Relaxed structures: Pt3NiGe2Si2

In Pt3NiGe2Si2, every Pt atom was replaced by Co, Pd or Ir. Each began in the structure of Pt3NiGe2Si2, and the atoms and the lattice relaxed within its symmetry.

Pt3NiGe2Si2 (Pm), relaxed in PBEsol (VASP):
{"group": "Pm", "cell": {"a": 5.559, "b": 3.57, "c": 5.964, "beta": 90.06}, "sites": [["Ge", "1a", 0.6712, 0, 0.077], ["Ge", "1b", 0.3266, 0.5, 0.8993], ["Ni", "1a", 0.5063, 0, 0.6866], ["Pt", "1a", 0.9983, 0, 0.7921], ["Pt", "1b", 0.0023, 0.5, 0.2008], ["Pt", "1b", 0.493, 0.5, 0.3327], ["Si", "1a", 0.1904, 0, 0.424], ["Si", "1b", 0.812, 0.5, 0.5876]]}

Co3NiGe2Si2 (Pm), held on the lattice of Pt3NiGe2Si2, relaxed in PBEsol (VASP):
{"group": "Pm", "cell": {"a": 5.559, "b": 3.57, "c": 5.964, "beta": 90.06}, "sites": [["Co", "1a", 0.9936, 0, 0.7861], ["Co", "1b", 0.006, 0.5, 0.2183], ["Co", "1b", 0.4982, 0.5, 0.3024], ["Ge", "1a", 0.7072, 0, 0.0939], ["Ge", "1b", 0.2928, 0.5, 0.9161], ["Ni", "1a", 0.5027, 0, 0.687], ["Si", "1a", 0.185, 0, 0.4213], ["Si", "1b", 0.8145, 0.5, 0.5751]]}
